Sn3Si2CGe4 (Imm2)

Sn3Si2CGe4 was modelled from Si5CGe4 (Imm2; itself made from SiGe by substitution) by replacing 60% of the Si by Sn in an ordered pattern.

Structure relaxed by PBEsol in a DFT program. Relaxed separately: the machine-learned potential PET-OMat-S.

Computing times, on virtual CPUs of a shared Intel Xeon (Granite Rapids) server
Method | k-points | One run
PBEsol | 8×8×8 | 4.9 min on 2 CPUs
r2SCAN | 8×8×8 | 3.9 min on 2 CPUs
PET-OMat-S | n/a | under 1 s on 1 CPU
One run is the wall time to compute the 10-atom cell from scratch, at fixed geometry with those k-points, plus any analysis of its bands, orbitals and charges, which differs between methods.

The density of states is a broadened average over interpolated bands, and can be 20% or more from the value at the Fermi level itself. The formation energy's elemental references include diamond-cubic C.

The crystal is orthorhombic (Imm2). Its primitive cell in POSCAR format:
Sn3Si2CGe4
1.0
0 -3.9917 0
0 0 5.61
-9.9571 1.9959 2.805
C Sn Si Ge
1 3 2 4
Direct
0.5 0.2878 0
0.2012 0.7753 0.4025
0.7988 0.1778 0.5975
0 0.072 0
0.4222 0.5598 0.8444
0.5778 0.4042 0.1556
0.6818 0.0815 0.3637
0.3182 0.4452 0.6363
0.9092 0.814 0.8184
0.0908 0.6324 0.1816

Method | Formation energy (eV/atom) | Volume per atom (Å³) | Bulk modulus (GPa) | Density of states within 0.4 eV of E_F (states/eV per atom)
PBEsol | 0.184 | 22.30 | n/a | 0.09
PET-OMat-S | 0.200 | 23.16 | 62 | n/a

It has no band gap in PBEsol.

At 0 K, PET-OMat-S finds no imaginary vibration in a supercell of 80 atoms. In PBEsol it is unstable against its elements.